Computed properties of Hf2InS3 (P-3m1)

This crystal was modelled from Zr2InSe3 (P-3m1; itself made from InSn2Te3 by substitution) by replacing Se by S, then replacing Zr by Hf.

Structure relaxed by PBE in the program Quantum ESPRESSO. Relaxed separately: the machine-learned potential PET-OMat-S.

Computing times, on virtual CPUs of a shared server
Method | k-points | One run
PBE (Quantum ESPRESSO) | 12×12×3 | 96 s on 6 CPUs
r2SCAN (VASP) | 12×12×3 | not given
PET-OMat-S | n/a | under 1 s on 1 CPU
One run is the wall time to compute the 6-atom cell from scratch, at fixed geometry with those k-points, plus any analysis of its bands, orbitals and charges, which differs between methods.

A machine-learned potential finds that this structure, once disturbed, distorts and gains at least 25 meV per atom. The density of states is a broadened average over interpolated bands, and can be 20% or more from the value at the Fermi level itself. The formation energy's elemental references include the S8 molecule.

The crystal is trigonal (P-3m1). Its primitive cell in fractional coordinates:
a, b, c = 3.637, 3.637, 11.591 Å; α, β, γ = 90°, 90°, 120°
S 0.3333 0.6667 0.2473
S 0.6667 0.3333 0.7527
S 0 0 0.5
Hf 0.3333 0.6667 0.6237
Hf 0.6667 0.3333 0.3763
In 0 0 0

At 0 K, PET-OMat-S finds almost no stiffness against one strain.

Property | Method and value
Formation energy (eV/atom) | PBE gives −1.174, PET-OMat-S gives −1.175
Volume per atom (Å³) | PBE gives 22.13, PET-OMat-S gives 22.27
Density of states at E_F (states/eV per atom) | PBE gives 0.45

It has no band gap in PBE.